Relaxed structures: Ga2Al5Sb7

One point defect at a time was put into Ga2Al5Sb7: Al vacancy (site 4 of 5); Ga vacancy (site 2 of 2); Sb vacancy (site 7 of 7). The perfect cell has 42 atoms. Its lattice was held, and the atoms relaxed.

Ga2Al5Sb7 (R3m), relaxed in r2SCAN+D3(BJ):
{"group": "R3m", "cell": {"a": 4.338, "c": 74.35}, "sites": [["Al", "3a", 0, 0, 0.2855], ["Al", "3a", 0, 0, 0.4288], ["Al", "3a", 0, 0, 0.5711], ["Al", "3a", 0, 0, 0.7144], ["Al", "3a", 0, 0, 0], ["Ga", "3a", 0, 0, 0.1431], ["Ga", "3a", 0, 0, 0.8569], ["Sb", "3a", 0, 0, 0.0358], ["Sb", "3a", 0, 0, 0.1786], ["Sb", "3a", 0, 0, 0.3213], ["Sb", "3a", 0, 0, 0.4646], ["Sb", "3a", 0, 0, 0.6069], ["Sb", "3a", 0, 0, 0.7502], ["Sb", "3a", 0, 0, 0.8925]]}

A neutral Al vacancy (site 4 of 5) in Ga2Al5Sb7 (R3m), 42-atom cell, relaxed in r2SCAN:
41
Lattice="0 7.5522 0 6.5404 3.7761 0 -2.1801 -1.2587 -24.9072" pbc="T T T"
Al 0.004 2.52 -24.852
Al 2.172 6.296 -24.852
Al 4.359 10.061 -24.852
Sb 0.002 2.518 -22.165
Sb 2.172 6.295 -22.164
Sb 4.358 10.061 -22.164
Al -0.02 0.008 -21.226
Al 2.193 3.784 -21.229
Al 4.357 7.531 -21.226
Sb -0.195 0.109 -18.544
Sb 2.376 3.889 -18.548
Sb 4.357 7.329 -18.544
Al 2.178 1.261 -17.814
Al 0.001 5.032 -17.814
Sb 4.365 5.038 -15.383
Sb 2.183 1.261 -15.127
Sb 0.004 5.036 -15.127
Ga -0.049 2.489 -14.312
Ga 4.364 2.58 -14.315
Ga 2.236 6.266 -14.315
Sb -0.011 2.511 -11.626
Sb 4.362 2.533 -11.63
Sb 2.195 6.287 -11.63
Ga 2.18 3.776 -10.743
Ga 0.005 7.551 -10.743
Ga 4.361 7.557 -10.743
Sb 2.178 3.775 -8.061
Sb 0.004 7.55 -8.061
Sb 4.361 7.557 -8.061
Al 2.18 1.26 -7.155
Al 0.001 5.034 -7.155
Al 4.362 5.036 -7.164
Sb 2.178 1.259 -4.461
Sb 0 5.033 -4.461
Sb 4.361 5.035 -4.468
Al 4.36 2.518 -3.554
Al 2.18 6.293 -3.554
Al -0.002 2.516 -3.543
Sb -0.002 2.516 -0.85
Sb 4.359 2.517 -0.866
Sb 2.179 6.292 -0.866

A neutral Al vacancy (site 4 of 5) in Ga2Al5Sb7 (R3m), 42-atom cell, relaxed in PBEsol:
41
Lattice="0 7.5274 0 6.5189 3.7637 0 -2.173 -1.2546 -24.8187" pbc="T T T"
Al 0.006 2.513 -24.735
Al 2.162 6.277 -24.734
Al 4.345 10.025 -24.734
Sb 0.004 2.512 -22.05
Sb 2.16 6.277 -22.048
Sb 4.343 10.024 -22.048
Al -0.025 0.011 -21.103
Al 2.19 3.773 -21.108
Al 4.343 7.5 -21.103
Sb -0.26 0.146 -18.421
Sb 2.434 3.915 -18.427
Sb 4.342 7.229 -18.421
Al 2.17 1.257 -17.772
Al 0.001 5.015 -17.772
Sb 4.352 5.022 -15.487
Sb 2.176 1.258 -15.094
Sb 0.004 5.019 -15.094
Ga -0.073 2.467 -14.299
Ga 4.35 2.599 -14.302
Ga 2.253 6.232 -14.302
Sb -0.016 2.5 -11.62
Sb 4.348 2.53 -11.624
Sb 2.192 6.264 -11.624
Ga 2.17 3.762 -10.729
Ga 0.008 7.524 -10.728
Ga 4.347 7.536 -10.728
Sb 2.17 3.762 -8.051
Sb 0.006 7.524 -8.05
Sb 4.346 7.534 -8.05
Al 2.172 1.256 -7.133
Al 0.001 5.017 -7.133
Al 4.348 5.019 -7.148
Sb 4.348 5.02 -4.453
Sb 2.17 1.256 -4.442
Sb 0 5.015 -4.442
Al -0.002 2.508 -3.514
Al 4.346 2.51 -3.532
Al 2.174 6.272 -3.532
Sb -0.003 2.507 -0.822
Sb 4.344 2.509 -0.846
Sb 2.172 6.271 -0.846

A neutral Ga vacancy (site 2 of 2) in Ga2Al5Sb7 (R3m), 42-atom cell, relaxed in r2SCAN:
41
Lattice="0 7.5522 0 6.5404 3.7761 0 -2.1801 -1.2587 -24.9072" pbc="T T T"
Al 0 2.516 -24.891
Al 4.358 2.516 -24.88
Al 2.179 6.294 -24.891
Sb -0.001 2.516 -22.202
Sb 4.357 2.516 -22.186
Sb 2.178 6.293 -22.202
Al 0.003 0.002 -21.281
Al 2.172 3.779 -21.28
Al 4.358 7.543 -21.28
Sb 0.001 0.001 -18.592
Sb 2.17 3.778 -18.59
Sb 4.357 7.543 -18.59
Al 2.192 1.265 -17.661
Al -0.021 5.042 -17.657
Al 4.357 5.013 -17.657
Sb 2.371 1.369 -14.973
Sb 4.358 4.819 -14.967
Sb -0.188 5.141 -14.967
Ga 0.002 2.514 -14.263
Ga 2.178 6.296 -14.263
Sb 4.367 2.521 -11.885
Sb 0.005 2.519 -11.598
Sb 2.184 6.297 -11.598
Ga -0.054 -0.031 -10.784
Ga 2.242 3.746 -10.788
Ga 4.365 7.62 -10.788
Sb -0.011 -0.006 -8.093
Sb 2.196 3.77 -8.097
Sb 4.363 7.569 -8.097
Al 2.179 1.258 -7.197
Al 0.007 5.033 -7.197
Al 4.362 5.042 -7.197
Sb 2.177 1.257 -4.497
Sb 0.004 5.032 -4.497
Sb 4.36 5.039 -4.497
Al 0 2.516 -3.583
Al 4.361 2.518 -3.593
Al 2.18 6.294 -3.583
Sb -0.001 2.515 -0.891
Sb 4.361 2.518 -0.898
Sb 2.178 6.294 -0.891

A neutral Ga vacancy (site 2 of 2) in Ga2Al5Sb7 (R3m), 42-atom cell, relaxed in PBEsol:
41
Lattice="0 7.5274 0 6.5189 3.7637 0 -2.173 -1.2546 -24.8187" pbc="T T T"
Al 0.001 2.508 -24.793
Al 4.343 2.508 -24.776
Al 2.172 6.274 -24.793
Sb -0.001 2.507 -22.108
Sb 4.342 2.507 -22.084
Sb 2.171 6.273 -22.108
Al 0.005 0.003 -21.18
Al 2.162 3.768 -21.179
Al 4.344 7.516 -21.179
Sb 0.003 0.002 -18.494
Sb 2.158 3.767 -18.492
Sb 4.341 7.513 -18.492
Al 2.188 1.263 -17.558
Al -0.027 5.028 -17.554
Al 4.341 4.99 -17.554
Sb 2.42 1.397 -14.872
Sb 4.343 4.737 -14.865
Sb -0.245 5.156 -14.865
Ga 0.001 2.505 -14.233
Ga 2.17 6.276 -14.233
Sb 4.353 2.513 -11.991
Sb 0.005 2.51 -11.577
Sb 2.177 6.277 -11.577
Ga -0.076 -0.044 -10.779
Ga 2.257 3.721 -10.784
Ga 4.351 7.622 -10.784
Sb -0.014 -0.008 -8.096
Sb 2.194 3.756 -8.1
Sb 4.349 7.55 -8.1
Al 2.169 1.252 -7.189
Al 0.011 5.014 -7.189
Al 4.348 5.03 -7.189
Sb 2.17 1.253 -4.493
Sb 0.006 5.015 -4.493
Sb 4.346 5.025 -4.493
Al 0.001 2.508 -3.572
Al 4.348 2.51 -3.588
Al 2.173 6.274 -3.572
Sb -0.001 2.506 -0.883
Sb 4.348 2.51 -0.895
Sb 2.17 6.274 -0.883

A neutral Sb vacancy (site 7 of 7) in Ga2Al5Sb7 (R3m), 42-atom cell, relaxed in r2SCAN:
41
Lattice="0 7.5522 0 6.5404 3.7761 0 -2.1801 -1.2587 -24.9072" pbc="T T T"
Al 4.08 2.356 -24.187
Sb 0.024 2.628 -22.283
Sb 2.288 6.259 -22.283
Al 2.527 3.587 -21.73
Al 4.37 7.948 -21.73
Al 0.436 0.252 -21.217
Sb 2.33 3.783 -18.949
Sb 4.441 7.678 -18.949
Sb 0.084 0.048 -18.634
Al 0.12 5.008 -17.94
Al 4.397 5.152 -17.94
Al 2.328 1.344 -17.847
Sb 2.235 1.29 -15.16
Sb 0.061 5.039 -15.22
Sb 4.395 5.085 -15.22
Ga 0.035 2.539 -14.27
Ga 4.423 2.554 -14.299
Ga 2.216 6.312 -14.27
Sb 0.006 2.516 -11.589
Sb 4.38 2.529 -11.608
Sb 2.182 6.299 -11.589
Ga 0.002 0.001 -10.661
Ga 2.187 3.774 -10.695
Ga 4.362 7.559 -10.695
Sb -0.038 -0.022 -7.967
Sb 2.148 3.752 -8.006
Sb 4.324 7.536 -8.006
Al 2.145 1.239 -7.068
Al -0.037 4.996 -7.067
Al 4.308 5.023 -7.067
Sb 2.118 1.223 -4.362
Sb -0.075 4.945 -4.359
Sb 4.245 5.014 -4.359
Al 4.318 2.493 -3.468
Al -0.088 2.406 -3.404
Al 2.04 6.273 -3.404
Sb 4.283 2.473 -0.776
Sb 6.382 6.064 -0.687
Sb 1.902 6.271 -0.687
Al 2.028 3.676 -0.018
Al 4.197 7.471 -0.018

A neutral Sb vacancy (site 7 of 7) in Ga2Al5Sb7 (R3m), 42-atom cell, relaxed in PBEsol:
41
Lattice="0 7.5274 0 6.5189 3.7637 0 -2.173 -1.2546 -24.8187" pbc="T T T"
Al 4.059 2.344 -24.043
Sb 0.028 2.643 -22.196
Sb 2.302 6.23 -22.196
Al 2.563 3.543 -21.681
Al 4.35 7.975 -21.681
Al 0.42 0.243 -21.154
Sb 2.326 3.768 -18.914
Sb 4.426 7.658 -18.914
Sb 0.081 0.047 -18.565
Al 0.123 4.983 -17.894
Al 4.377 5.142 -17.894
Al 2.325 1.342 -17.797
Sb 0.06 5.018 -15.178
Sb 4.376 5.07 -15.178
Sb 2.224 1.284 -15.113
Ga 4.409 2.546 -14.262
Ga 0.031 2.529 -14.226
Ga 2.205 6.29 -14.226
Sb 0.006 2.506 -11.551
Sb 4.368 2.522 -11.576
Sb 2.174 6.279 -11.551
Ga 2.182 3.762 -10.662
Ga 4.349 7.536 -10.662
Ga 0.002 0.001 -10.619
Sb 2.143 3.74 -7.981
Sb 4.311 7.513 -7.981
Sb -0.037 -0.021 -7.933
Al 2.142 1.237 -7.035
Al -0.034 4.977 -7.034
Al 4.293 5.009 -7.034
Sb 2.117 1.222 -4.334
Sb -0.073 4.922 -4.332
Sb 4.226 5.003 -4.332
Al -0.087 2.392 -3.373
Al 4.312 2.49 -3.44
Al 2.028 6.257 -3.373
Sb 4.277 2.469 -0.752
Sb 6.35 6.018 -0.664
Sb 1.868 6.254 -0.664
Al 2.009 3.657 -0.011
Al 4.172 7.439 -0.011

A neutral Sb vacancy (site 7 of 7) in Ga2Al5Sb7 (R3m), 42-atom cell, relaxed in r2SCAN+D3(BJ):
41
Lattice="0 7.5145 0 6.5077 3.7573 0 -2.1692 -1.2524 -24.7832" pbc="T T T"
Al 4.06 2.344 -24.024
Sb 0.025 2.613 -22.172
Sb 2.275 6.23 -22.172
Al 2.526 3.565 -21.632
Al 4.35 7.92 -21.632
Al 0.407 0.235 -21.12
Sb 2.317 3.761 -18.865
Sb 4.416 7.64 -18.865
Sb 0.076 0.044 -18.544
Al 0.118 4.978 -17.855
Al 4.37 5.128 -17.855
Al 2.312 1.335 -17.764
Sb 2.22 1.282 -15.088
Sb 0.058 5.01 -15.148
Sb 4.368 5.06 -15.148
Ga 0.031 2.524 -14.2
Ga 4.399 2.54 -14.233
Ga 2.201 6.279 -14.2
Sb 4.359 2.516 -11.554
Sb 0.005 2.503 -11.532
Sb 2.17 6.268 -11.532
Ga 0.002 0.001 -10.606
Ga 2.177 3.755 -10.644
Ga 4.341 7.522 -10.644
Sb 2.14 3.735 -7.968
Sb 4.304 7.5 -7.968
Sb -0.036 -0.021 -7.926
Al 2.138 1.235 -7.03
Al -0.033 4.971 -7.03
Al 4.289 5 -7.03
Sb 2.114 1.22 -4.336
Sb -0.07 4.92 -4.334
Sb 4.225 4.994 -4.334
Al -0.083 2.393 -3.379
Al 4.305 2.485 -3.445
Al 2.031 6.246 -3.379
Sb 4.274 2.467 -0.764
Sb 6.352 6.024 -0.675
Sb 1.885 6.246 -0.675
Al 2.019 3.658 -0.022
Al 4.178 7.434 -0.022
